Relaxed structures: InGaAlSb3

One point defect at a time was put into InGaAlSb3: In-on-Ga antisite (site 1 of 2); In vacancy (site 1 of 2); In vacancy (site 2 of 2). The perfect cell has 48 atoms. Its lattice was held, and the atoms relaxed.

A neutral In-on-Ga antisite (site 1 of 2) in InGaAlSb3 (Pm), 48-atom cell, relaxed in r2SCAN:
48
Lattice="-7.7015 -8.8916 0.0002 -7.7015 8.8916 0.0002 7.7017 0 -10.9012" pbc="T T T"
In -0.012 -8.863 -10.858
In 0.009 -4.447 -10.894
In -3.835 -2.223 -10.859
In 3.843 -2.223 -10.867
In 0.009 0.001 -10.894
In -3.849 2.212 -10.892
In 3.852 2.233 -10.893
In -0.012 4.417 -10.858
Sb -3.852 -6.651 -8.071
Sb 0.011 -4.443 -8.064
Sb 0.011 -0.003 -8.064
Sb -3.852 2.206 -8.071
Sb -3.863 -2.223 -8.047
Sb -7.705 0.013 -8.04
Sb -0.004 4.433 -8.04
Sb -3.86 6.669 -8.043
Al -1.282 -6.655 -7.207
Ga -5.144 -4.446 -7.207
Al -1.291 -2.223 -7.23
Ga -5.144 0 -7.207
Ga 2.575 0.022 -7.234
Al -1.282 2.209 -7.207
Ga -5.126 4.424 -7.234
Al -1.279 6.669 -7.215
Sb -1.398 -2.223 -4.573
Sb 2.63 0.103 -4.586
Sb -5.071 4.343 -4.586
Sb -5.16 -4.439 -4.546
Sb -8.979 -2.223 -4.543
Sb -5.16 -0.007 -4.546
Sb -8.969 2.248 -4.535
Sb -1.267 2.198 -4.536
Ga -6.417 -6.65 -3.704
Al -2.599 -4.454 -3.682
Ga -6.424 -2.223 -3.702
Al -10.23 0.02 -3.698
Al -2.599 0.008 -3.682
Ga -6.417 2.204 -3.704
Al -2.529 4.426 -3.698
In -6.413 6.669 -3.697
Sb -6.413 -6.671 -1.054
Sb -6.414 -2.223 -1.052
Sb -6.413 2.225 -1.054
Sb -10.264 -4.439 -1.043
Sb -10.264 -0.006 -1.043
Sb -2.574 -0.003 -1.027
Sb -10.275 4.449 -1.027
Sb -6.425 6.669 -0.909

A neutral In-on-Ga antisite (site 1 of 2) in InGaAlSb3 (Pm), 48-atom cell, relaxed in PBEsol:
48
Lattice="-7.6651 -8.8656 -0.0067 -7.6651 8.8656 -0.0067 7.6556 0 -10.8407" pbc="T T T"
In -0.021 -8.836 -10.804
In 0.001 -4.434 -10.84
In -3.826 -2.216 -10.805
In 3.816 -2.216 -10.805
In 0.001 0.001 -10.84
In -3.838 2.205 -10.84
In 3.827 2.228 -10.833
In -0.021 4.403 -10.804
Sb -3.845 -6.633 -8.034
Sb 0.004 -4.431 -8.027
Sb -3.856 -2.216 -8.008
Sb -7.675 0.014 -8.007
Sb 0.004 -0.002 -8.027
Sb -3.845 2.2 -8.034
Sb -0.009 4.419 -8.001
Sb -3.853 6.649 -8.004
Al -1.285 -6.635 -7.176
Ga -5.126 -4.433 -7.18
Al -1.291 -2.216 -7.201
Ga -5.126 0.001 -7.18
Ga 2.554 0.021 -7.2
Al -1.285 2.202 -7.176
Ga -5.111 4.412 -7.207
Al -1.28 6.649 -7.186
Sb -1.393 -2.216 -4.551
Sb 2.611 0.101 -4.562
Sb -5.054 4.331 -4.568
Sb -5.142 -4.426 -4.528
Sb -8.938 -2.216 -4.529
Sb -5.142 -0.006 -4.528
Sb -8.929 2.242 -4.519
Sb -1.263 2.191 -4.513
Ga -6.389 -6.631 -3.691
Al -2.592 -4.441 -3.668
Ga -6.395 -2.216 -3.69
Al -10.185 0.019 -3.692
Al -2.592 0.008 -3.668
Ga -6.389 2.198 -3.691
Al -2.52 4.414 -3.685
In -6.385 6.649 -3.684
Sb -6.381 -6.651 -1.053
Sb -6.382 -2.216 -1.051
Sb -6.381 2.218 -1.053
Sb -10.216 -4.425 -1.044
Sb -10.216 -0.008 -1.044
Sb -2.563 -0.004 -1.02
Sb -10.228 4.437 -1.027
Sb -6.396 6.649 -0.908

A neutral In-on-Ga antisite (site 1 of 2) in InGaAlSb3 (Pm), 48-atom cell, relaxed in r2SCAN+rVV10:
48
Lattice="-7.6619 -8.858 -0.006 -7.6619 8.858 -0.006 7.6534 0 -10.8505" pbc="T T T"
In -0.019 -8.829 -10.812
In 0.001 -4.43 -10.848
In -3.823 -2.214 -10.814
In 3.811 -2.214 -10.816
In 0.001 0.001 -10.848
In -3.841 2.204 -10.848
In 3.821 2.225 -10.842
In -0.019 4.4 -10.812
Sb -3.841 -6.626 -8.041
Sb 0.007 -4.426 -8.032
Sb -3.852 -2.214 -8.016
Sb -7.669 0.014 -8.013
Sb 0.007 -0.003 -8.032
Sb -3.841 2.197 -8.041
Sb -0.008 4.415 -8.007
Sb -3.849 6.643 -8.012
Al -1.281 -6.629 -7.18
Ga -5.122 -4.429 -7.182
Al -1.289 -2.214 -7.203
Ga -5.122 0 -7.182
Ga 2.556 0.022 -7.203
Al -1.281 2.2 -7.18
Ga -5.105 4.407 -7.209
Al -1.278 6.643 -7.189
Sb -1.396 -2.214 -4.554
Sb 2.613 0.103 -4.566
Sb -5.049 4.326 -4.572
Sb -5.139 -4.422 -4.531
Sb -8.936 -2.214 -4.533
Sb -5.139 -0.007 -4.531
Sb -8.925 2.241 -4.524
Sb -1.263 2.188 -4.518
Ga -6.387 -6.625 -3.697
Al -2.59 -4.437 -3.667
Ga -6.394 -2.214 -3.695
Al -10.179 0.019 -3.691
Al -2.59 0.008 -3.667
Ga -6.387 2.196 -3.697
Al -2.518 4.41 -3.685
In -6.383 6.643 -3.689
Sb -6.382 -6.645 -1.059
Sb -6.383 -2.214 -1.056
Sb -6.382 2.216 -1.059
Sb -10.212 -4.423 -1.046
Sb -10.212 -0.006 -1.046
Sb -2.561 -0.004 -1.022
Sb -10.223 4.433 -1.028
Sb -6.392 6.643 -0.912

A neutral In vacancy (site 1 of 2) in InGaAlSb3 (Pm), 48-atom cell, relaxed in r2SCAN:
47
Lattice="-7.7015 -8.8916 0.0002 -7.7015 8.8916 0.0002 7.7017 0 -10.9012" pbc="T T T"
In 3.619 -2.182 -10.889
In -3.678 -2.116 -10.894
In -3.678 2.116 -10.894
In 3.619 2.182 -10.889
Sb 0.021 0 -8.271
Sb -0.005 -4.425 -8.083
Sb -7.699 0 -8.075
Sb -0.005 4.425 -8.083
Sb -3.9 -6.676 -8.044
Sb -3.825 -2.214 -8.049
Sb -3.825 2.214 -8.049
Sb -3.9 6.676 -8.044
Al -1.293 -6.656 -7.261
Al -1.293 6.656 -7.261
Ga -5.153 -4.426 -7.215
Al -1.222 -2.142 -7.226
Ga -5.128 0 -7.224
Ga 2.479 0 -7.199
Al -1.222 2.142 -7.226
Ga -5.153 4.426 -7.215
Sb -8.986 -2.231 -4.573
Sb -5.161 0 -4.554
Sb -8.986 2.231 -4.573
Sb -5.151 -4.414 -4.526
Sb -1.258 -2.214 -4.529
Sb 2.597 0 -4.493
Sb -1.258 2.214 -4.529
Sb -5.151 4.414 -4.526
Ga -6.394 -6.663 -3.687
Al -2.563 -4.438 -3.693
Al -2.58 0 -3.691
Al -2.563 4.438 -3.693
Ga -6.394 6.663 -3.687
Ga -6.444 -2.204 -3.629
Al -10.197 0 -3.624
Ga -6.444 2.204 -3.629
Sb -6.312 -6.66 -1.025
Sb -10.311 -4.499 -1.015
Sb -6.744 -1.838 -0.989
Sb -2.631 0 -1.018
Sb -6.744 1.838 -0.989
Sb -10.311 4.499 -1.015
Sb -6.312 6.66 -1.025
Sb -9.678 0 -0.946
In -7.655 -4.358 -0.033
In -0.007 0 -0.01
In -7.655 4.358 -0.033

A neutral In vacancy (site 1 of 2) in InGaAlSb3 (Pm), 48-atom cell, relaxed in PBEsol:
47
Lattice="-7.6651 -8.8656 -0.0067 -7.6651 8.8656 -0.0067 7.6556 0 -10.8407" pbc="T T T"
In 3.581 -2.186 -10.827
In -3.667 -2.104 -10.846
In -3.667 2.104 -10.846
In 3.581 2.186 -10.827
Sb 0.025 0 -8.342
Sb -3.896 -6.656 -8.002
Sb -0.013 -4.405 -8.043
Sb -3.81 -2.208 -8.013
Sb -7.669 0 -8.045
Sb -3.81 2.208 -8.013
Sb -0.013 4.405 -8.043
Sb -3.896 6.656 -8.002
Al -1.293 -6.635 -7.229
Ga -5.136 -4.409 -7.18
Al -1.208 -2.109 -7.212
Ga -5.107 0 -7.199
Ga 2.44 0 -7.17
Al -1.208 2.109 -7.212
Ga -5.136 4.409 -7.18
Al -1.293 6.635 -7.229
Sb -8.945 -2.219 -4.552
Sb -8.945 2.219 -4.552
Sb -5.136 -4.392 -4.498
Sb -1.251 -2.201 -4.519
Sb -5.148 0 -4.537
Sb 2.577 0 -4.474
Sb -1.251 2.201 -4.519
Sb -5.136 4.392 -4.498
Ga -6.365 -6.643 -3.676
Al -2.549 -4.421 -3.686
Al -2.575 0 -3.679
Al -2.549 4.421 -3.686
Ga -6.365 6.643 -3.676
Ga -6.417 -2.188 -3.591
Al -10.16 0 -3.599
Ga -6.417 2.188 -3.591
Sb -6.284 -6.632 -1.021
Sb -10.257 -4.485 -1.018
Sb -6.738 -1.766 -0.958
Sb -2.632 0 -1.01
Sb -6.738 1.766 -0.958
Sb -10.257 4.485 -1.018
Sb -6.284 6.632 -1.021
Sb -9.601 0 -0.929
In -7.604 -4.322 -0.04
In -0.009 0 -0.013
In -7.604 4.322 -0.04

A neutral In vacancy (site 1 of 2) in InGaAlSb3 (Pm), 48-atom cell, relaxed in r2SCAN+rVV10:
47
Lattice="-7.6619 -8.858 -0.006 -7.6619 8.858 -0.006 7.6534 0 -10.8505" pbc="T T T"
In -3.662 -2.103 -10.85
In -3.662 2.103 -10.85
In 3.579 -2.177 -10.836
In 3.579 2.177 -10.836
Sb 0.023 0 -8.29
Sb -0.01 -4.405 -8.051
Sb -7.664 0 -8.05
Sb -0.01 4.405 -8.051
Sb -3.891 -6.652 -8.01
Sb -3.809 -2.205 -8.017
Sb -3.809 2.205 -8.017
Sb -3.891 6.652 -8.01
Al -1.292 -6.629 -7.236
Ga -5.131 -4.407 -7.189
Al -1.211 -2.119 -7.206
Ga -5.107 0 -7.2
Ga 2.448 0 -7.166
Al -1.211 2.119 -7.206
Ga -5.131 4.407 -7.189
Al -1.292 6.629 -7.236
Sb -8.944 -2.222 -4.561
Sb -8.944 2.222 -4.561
Sb -5.131 -4.394 -4.508
Sb -1.252 -2.202 -4.515
Sb -5.142 0 -4.54
Sb 2.579 0 -4.473
Sb -1.252 2.202 -4.515
Sb -5.131 4.394 -4.508
Ga -6.363 -6.638 -3.677
Al -2.55 -4.418 -3.682
Al -2.572 0 -3.678
Al -2.55 4.418 -3.682
Ga -6.363 6.638 -3.677
Ga -6.415 -2.193 -3.613
Al -10.15 0 -3.611
Ga -6.415 2.193 -3.613
Sb -6.277 -6.634 -1.024
Sb -10.26 -4.486 -1.016
Sb -6.726 -1.809 -0.982
Sb -2.627 0 -1.012
Sb -6.726 1.809 -0.982
Sb -10.26 4.486 -1.016
Sb -6.277 6.634 -1.024
Sb -9.608 0 -0.944
In -7.608 -4.336 -0.04
In -0.01 0 -0.01
In -7.608 4.336 -0.04

A neutral In vacancy (site 2 of 2) in InGaAlSb3 (Pm), 48-atom cell, relaxed in r2SCAN:
47
Lattice="-7.7015 -8.8916 0.0002 -7.7015 8.8916 0.0002 7.7017 0 -10.9012" pbc="T T T"
In 0.183 -4.338 -10.899
In -3.866 -2.223 -10.891
In 0.183 -0.108 -10.899
Sb 3.85 -2.223 -8.254
Sb -3.872 -6.689 -8.072
Sb 0.044 -4.437 -8.056
Sb -3.869 -2.223 -8.058
Sb -7.737 -0.002 -8.066
Sb 0.044 -0.009 -8.056
Sb -3.872 2.244 -8.072
Sb -0.035 4.448 -8.066
Ga -5.157 -4.461 -7.253
Ga -5.157 0.015 -7.253
Al -1.293 -6.646 -7.223
Al -1.27 -2.223 -7.231
Ga 2.623 -0.082 -7.217
Al -1.293 2.2 -7.223
Ga -5.078 4.528 -7.217
Al -1.346 6.669 -7.21
Sb -5.147 -4.45 -4.576
Sb -5.147 0.005 -4.576
Sb -8.944 -2.223 -4.493
Sb -1.297 -2.223 -4.548
Sb 2.577 -0.007 -4.532
Sb -1.29 2.192 -4.523
Sb -8.992 2.254 -4.523
Sb -5.124 4.452 -4.532
Ga -6.42 -6.673 -3.706
Al -10.242 0.006 -3.672
Ga -6.42 2.227 -3.706
Al -2.541 4.44 -3.672
Ga -6.432 6.669 -3.703
Al -2.591 -4.425 -3.625
Ga -6.356 -2.223 -3.629
Al -2.591 -0.02 -3.625
Sb -6.456 -6.716 -1.04
Sb -10.162 -4.451 -0.999
Sb -2.896 -4.064 -0.966
Sb -5.826 -2.223 -0.968
Sb -2.896 -0.382 -0.966
Sb -10.162 0.005 -0.999
Sb -6.456 2.27 -1.04
Sb -6.474 6.669 -1.04
In -0.223 -0.038 -0.013
In -3.813 2.138 -0.023
In -11.515 2.307 -0.023
In -7.924 4.484 -0.012

A neutral In vacancy (site 2 of 2) in InGaAlSb3 (Pm), 48-atom cell, relaxed in PBEsol:
47
Lattice="-7.6651 -8.8656 -0.0067 -7.6651 8.8656 -0.0067 7.6556 0 -10.8407" pbc="T T T"
In -3.861 -2.216 -10.843
Sb 3.829 -2.216 -8.314
Sb -3.866 -6.675 -8.036
Sb 0.045 -4.423 -8.018
Sb -3.863 -2.216 -8.022
Sb -7.712 -0.002 -8.029
Sb 0.045 -0.01 -8.018
Sb -3.866 2.243 -8.036
Sb -0.047 4.435 -8.022
Al -1.295 -6.62 -7.187
Ga -5.139 -4.45 -7.225
Al -1.271 -2.216 -7.203
Ga 2.621 -0.104 -7.197
Ga -5.139 0.017 -7.225
Al -1.295 2.188 -7.187
Ga -5.044 4.537 -7.204
Al -1.369 6.649 -7.184
Sb -5.124 -4.434 -4.553
Sb -5.124 0.002 -4.553
Sb -8.902 -2.216 -4.48
Sb -1.297 -2.216 -4.525
Sb 2.563 -0.013 -4.52
Sb -1.288 2.176 -4.491
Sb -8.953 2.257 -4.497
Sb -5.102 4.445 -4.527
Ga -6.384 -6.657 -3.701
Al -10.197 0.006 -3.666
Ga -6.384 2.224 -3.701
Al -2.532 4.426 -3.659
Ga -6.406 6.649 -3.693
Al -2.583 -4.404 -3.582
Ga -6.33 -2.216 -3.601
Al -2.583 -0.028 -3.582
Sb -6.42 -6.693 -1.04
Sb -10.118 -4.447 -0.997
Sb -5.77 -2.216 -0.951
Sb -10.118 0.014 -0.997
Sb -6.42 2.261 -1.04
Sb -6.457 6.649 -1.037
Sb -2.912 -3.98 -0.929
Sb -2.912 -0.453 -0.929
In -7.481 -4.32 -0.007
In -7.481 -0.113 -0.007
In -0.233 -0.028 -0.01
In -3.781 2.106 -0.027
In -11.446 2.326 -0.034
In -7.898 4.461 -0.017

A neutral In vacancy (site 2 of 2) in InGaAlSb3 (Pm), 48-atom cell, relaxed in r2SCAN+rVV10:
47
Lattice="-7.6619 -8.858 -0.006 -7.6619 8.858 -0.006 7.6534 0 -10.8505" pbc="T T T"
In 0.181 -4.316 -10.853
In 0.181 -0.113 -10.853
In -3.861 -2.214 -10.847
Sb 3.828 -2.214 -8.268
Sb -3.862 -6.666 -8.04
Sb 0.044 -4.419 -8.023
Sb -3.859 -2.214 -8.026
Sb -7.705 -0.003 -8.038
Sb 0.044 -0.01 -8.023
Sb -3.862 2.237 -8.04
Sb -0.044 4.432 -8.032
Al -1.291 -6.617 -7.196
Ga -5.138 -4.446 -7.23
Al -1.27 -2.214 -7.206
Ga 2.614 -0.095 -7.192
Ga -5.138 0.017 -7.23
Al -1.291 2.188 -7.196
Ga -5.048 4.524 -7.198
Al -1.357 6.643 -7.183
Sb -5.126 -4.433 -4.562
Sb -5.126 0.004 -4.562
Sb -8.898 -2.214 -4.48
Sb -1.293 -2.214 -4.531
Sb 2.562 -0.01 -4.516
Sb -8.949 2.248 -4.507
Sb -1.287 2.181 -4.501
Sb -5.1 4.439 -4.522
Ga -6.385 -6.65 -3.7
Al -10.191 0.005 -3.663
Ga -6.385 2.221 -3.7
Al -2.529 4.424 -3.657
Ga -6.402 6.643 -3.695
Al -2.582 -4.406 -3.604
Ga -6.327 -2.214 -3.613
Al -2.582 -0.023 -3.604
Sb -6.424 -6.692 -1.042
Sb -10.109 -4.435 -0.997
Sb -2.9 -4.026 -0.953
Sb -5.777 -2.214 -0.966
Sb -2.9 -0.403 -0.953
Sb -10.109 0.006 -0.997
Sb -6.424 2.263 -1.042
Sb -6.449 6.643 -1.042
In -0.231 -0.035 -0.011
In -3.789 2.125 -0.024
In -11.451 2.304 -0.03
In -7.893 4.464 -0.017
